Relaxed structures: BaGe3Te4

Biaxial strain was applied to BaGe3Te4 in the (100) plane. Positive strain is tensile. Indices refer to the conventional cell of the ordered crystal (Pm). The atoms and the rest of the lattice relaxed, so that the only stress is the imposed one.

BaGe3Te4 (Pm), relaxed in PBEsol (VASP):
{"group": "Pm", "cell": {"a": 4.365, "b": 4.263, "c": 13.02, "beta": 98.24}, "sites": [["Ba", "1a", 0.0087, 0, 0.9817], ["Ge", "1a", 0.2879, 0, 0.5244], ["Ge", "1b", 0.0022, 0.5, 0.7534], ["Ge", "1b", 0.6167, 0.5, 0.2952], ["Te", "1a", 0.1901, 0, 0.309], ["Te", "1a", 0.4312, 0, 0.7701], ["Te", "1b", 0.5534, 0.5, 0.0853], ["Te", "1b", 0.8526, 0.5, 0.5431]]}

BaGe3Te4 (Pm), -0.75% biaxial strain in the (100) plane, relaxed in r2SCAN (VASP):
{"group": "Pm", "cell": {"a": 4.741, "b": 4.285, "c": 12.854, "beta": 95.31}, "sites": [["Ba", "1a", 0.9975, 0, 0.9858], ["Ge", "1a", 0.2804, 0, 0.5163], ["Ge", "1b", 0.0867, 0.5, 0.7635], ["Ge", "1b", 0.5327, 0.5, 0.2872], ["Te", "1a", 0.1457, 0, 0.3015], ["Te", "1a", 0.46, 0, 0.7741], ["Te", "1b", 0.5197, 0.5, 0.0777], ["Te", "1b", 0.92, 0.5, 0.5559]]}

BaGe3Te4 (Pm), -0.75% biaxial strain in the (100) plane, relaxed in PBEsol (VASP) (doubtful: it relaxed to a cell whose proportions differ from the given one's by over 8%):
{"group": "Pm", "cell": {"a": 4.396, "b": 4.233, "c": 12.924, "beta": 98.11}, "sites": [["Ba", "1a", 0.0092, 0, 0.9819], ["Ge", "1a", 0.2842, 0, 0.5242], ["Ge", "1b", 0.0084, 0.5, 0.7548], ["Ge", "1b", 0.6134, 0.5, 0.2952], ["Te", "1a", 0.1878, 0, 0.3074], ["Te", "1a", 0.434, 0, 0.7707], ["Te", "1b", 0.5524, 0.5, 0.0844], ["Te", "1b", 0.8533, 0.5, 0.5435]]}

BaGe3Te4 (Pm), +0.75% biaxial strain in the (100) plane, relaxed in r2SCAN (VASP):
{"group": "Pm", "cell": {"a": 4.641, "b": 4.349, "c": 13.045, "beta": 96.52}, "sites": [["Ba", "1a", 0.9935, 0, 0.9851], ["Ge", "1a", 0.2805, 0, 0.5194], ["Ge", "1b", 0.0586, 0.5, 0.7586], ["Ge", "1b", 0.565, 0.5, 0.2881], ["Te", "1a", 0.1755, 0, 0.3053], ["Te", "1a", 0.4402, 0, 0.7748], ["Te", "1b", 0.523, 0.5, 0.0799], ["Te", "1b", 0.9064, 0.5, 0.5507]]}

BaGe3Te4 (Pm), +0.75% biaxial strain in the (100) plane, relaxed in PBEsol (VASP):
{"group": "Pm", "cell": {"a": 4.334, "b": 4.297, "c": 13.119, "beta": 98.36}, "sites": [["Ba", "1a", 0.0075, 0, 0.9816], ["Ge", "1a", 0.2918, 0, 0.5245], ["Ge", "1b", 0.6208, 0.5, 0.2952], ["Ge", "1b", 0.9958, 0.5, 0.7518], ["Te", "1a", 0.1933, 0, 0.3105], ["Te", "1a", 0.4279, 0, 0.7696], ["Te", "1b", 0.5537, 0.5, 0.0862], ["Te", "1b", 0.8519, 0.5, 0.5427]]}

BaGe3Te4 (Pm), +1.5% biaxial strain in the (100) plane, relaxed in r2SCAN (VASP):
{"group": "Pm", "cell": {"a": 4.601, "b": 4.382, "c": 13.142, "beta": 96.69}, "sites": [["Ba", "1a", 0.9921, 0, 0.9848], ["Ge", "1a", 0.2824, 0, 0.5196], ["Ge", "1b", 0.0538, 0.5, 0.757], ["Ge", "1b", 0.5692, 0.5, 0.2883], ["Te", "1a", 0.1791, 0, 0.3068], ["Te", "1a", 0.4375, 0, 0.7746], ["Te", "1b", 0.523, 0.5, 0.081], ["Te", "1b", 0.9058, 0.5, 0.55]]}

BaGe3Te4 (Pm), +1.5% biaxial strain in the (100) plane, relaxed in PBEsol (VASP):
{"group": "Pm", "cell": {"a": 4.308, "b": 4.329, "c": 13.216, "beta": 98.5}, "sites": [["Ba", "1a", 0.0067, 0, 0.9817], ["Ge", "1a", 0.2946, 0, 0.5244], ["Ge", "1b", 0.624, 0.5, 0.2951], ["Ge", "1b", 0.9911, 0.5, 0.7505], ["Te", "1a", 0.1956, 0, 0.3118], ["Te", "1a", 0.4253, 0, 0.7692], ["Te", "1b", 0.5542, 0.5, 0.0869], ["Te", "1b", 0.8512, 0.5, 0.5424]]}

BaGe3Te4 (Pm), +1.5% biaxial strain in the (100) plane, other dimensions held, relaxed in r2SCAN (VASP):
{"group": "Pm", "cell": {"a": 4.689, "b": 4.382, "c": 13.144, "beta": 96.13}, "sites": [["Ba", "1a", 0.9883, 0, 0.9854], ["Ge", "1a", 0.2858, 0, 0.5185], ["Ge", "1b", 0.0653, 0.5, 0.7586], ["Ge", "1b", 0.5555, 0.5, 0.2863], ["Te", "1a", 0.1728, 0, 0.3062], ["Te", "1a", 0.4403, 0, 0.7758], ["Te", "1b", 0.5149, 0.5, 0.0792], ["Te", "1b", 0.9198, 0.5, 0.5521]]}

BaGe3Te4 (Pm), +1.5% biaxial strain in the (100) plane, other dimensions held, relaxed in PBEsol (VASP) (doubtful: it relaxed to a cell whose proportions differ from the given one's by over 8%):
{"group": "Pm", "cell": {"a": 4.366, "b": 4.329, "c": 13.216, "beta": 98.34}, "sites": [["Ba", "1a", 0.0034, 0, 0.9824], ["Ge", "1a", 0.2916, 0, 0.5241], ["Ge", "1b", 0.6176, 0.5, 0.2944], ["Ge", "1b", 0.9999, 0.5, 0.751], ["Te", "1a", 0.1967, 0, 0.3114], ["Te", "1a", 0.4256, 0, 0.7703], ["Te", "1b", 0.5485, 0.5, 0.0859], ["Te", "1b", 0.8594, 0.5, 0.5427]]}
